Relaxed structures: InGa2Al3Sb6

A uniaxial stress strained InGa2Al3Sb6 along [0001]. Positive strain is tensile. The atoms and the rest of the lattice relaxed, so that the only stress is the imposed one.

InGa2Al3Sb6 (P31m), -1.2% uniaxial strain along [0001], relaxed in PBE (GPAW):
{"group": "P31m", "cell": {"a": 7.682, "c": 7.194}, "sites": [["Al", "3c", 0, 0.6626, 0.9983], ["Ga", "2b", "1/3", "2/3", 0.5001], ["In", "1a", 0, 0, 0.5004], ["Sb", "1a", 0, 0, 0.8947], ["Sb", "2b", "1/3", "2/3", 0.873], ["Sb", "3c", 0, 0.6511, 0.3714]]}

InGa2Al3Sb6 (P31m), -2.4% uniaxial strain along [0001], relaxed in PBE (GPAW):
{"group": "P31m", "cell": {"a": 7.701, "c": 7.106}, "sites": [["Al", "3c", 0, 0.6628, 0.997], ["Ga", "2b", "1/3", "2/3", 0.4992], ["In", "1a", 0, 0, 0.4988], ["Sb", "1a", 0, 0, 0.8959], ["Sb", "2b", "1/3", "2/3", 0.8744], ["Sb", "3c", 0, 0.651, 0.3724]]}

InGa2Al3Sb6 (P31m), -3.6% uniaxial strain along [0001], relaxed in PBE (GPAW):
{"group": "P31m", "cell": {"a": 7.722, "c": 7.019}, "sites": [["Al", "3c", 0, 0.663, 0.9956], ["Ga", "2b", "1/3", "2/3", 0.4981], ["In", "1a", 0, 0, 0.4971], ["Sb", "1a", 0, 0, 0.8974], ["Sb", "2b", "1/3", "2/3", 0.8759], ["Sb", "3c", 0, 0.6509, 0.3736]]}

InGa2Al3Sb6 (P31m), -3.6% uniaxial strain along [0001], other dimensions held, relaxed in PBE (GPAW):
{"group": "P31m", "cell": {"a": 7.665, "c": 7.019}, "sites": [["Al", "3c", 0, 0.6629, 0.9961], ["Ga", "2b", "1/3", "2/3", 0.4988], ["In", "1a", 0, 0, 0.4978], ["Sb", "1a", 0, 0, 0.8969], ["Sb", "2b", "1/3", "2/3", 0.8753], ["Sb", "3c", 0, 0.6508, 0.373]]}
